Relaxed structures: ScGaN2

Biaxial strain was applied to ScGaN2 in the (100) plane. Positive strain is tensile. Indices refer to the conventional cell of the ordered crystal (P4/mmm). On the cubic axes of the simpler crystal in which Sc and Ga aren't told apart, (100) is of the type {110}. The atoms and the rest of the lattice relaxed, so that the only stress is the imposed one.

ScGaN2 (P4/mmm), -0.5% biaxial strain in the (100) plane, relaxed in PBE (Quantum ESPRESSO):
{"group": "Pmmm", "cell": {"a": 3.1, "b": 3.123, "c": 4.421}, "sites": [["Ga", "1a", 0, 0, 0], ["N", "1c", 0, 0, 0.5], ["N", "1f", 0.5, 0.5, 0], ["Sc", "1h", 0.5, 0.5, 0.5]]}

ScGaN2 (P4/mmm), +0.5% biaxial strain in the (100) plane, relaxed in PBE (Quantum ESPRESSO):
{"group": "Pmmm", "cell": {"a": 3.108, "b": 3.131, "c": 4.465}, "sites": [["Ga", "1a", 0, 0, 0], ["N", "1c", 0, 0, 0.5], ["N", "1f", 0.5, 0.5, 0], ["Sc", "1h", 0.5, 0.5, 0.5]]}

ScGaN2 (P4/mmm), +1% biaxial strain in the (100) plane, relaxed in PBE (Quantum ESPRESSO):
{"group": "Pmmm", "cell": {"a": 3.101, "b": 3.146, "c": 4.487}, "sites": [["Ga", "1a", 0, 0, 0], ["N", "1c", 0, 0, 0.5], ["N", "1f", 0.5, 0.5, 0], ["Sc", "1h", 0.5, 0.5, 0.5]]}

ScGaN2 (P4/mmm), +1% biaxial strain in the (100) plane, other dimensions held, relaxed in PBE (Quantum ESPRESSO):
{"group": "Pmmm", "cell": {"a": 3.115, "b": 3.146, "c": 4.487}, "sites": [["Ga", "1a", 0, 0, 0], ["N", "1c", 0, 0, 0.5], ["N", "1f", 0.5, 0.5, 0], ["Sc", "1h", 0.5, 0.5, 0.5]]}
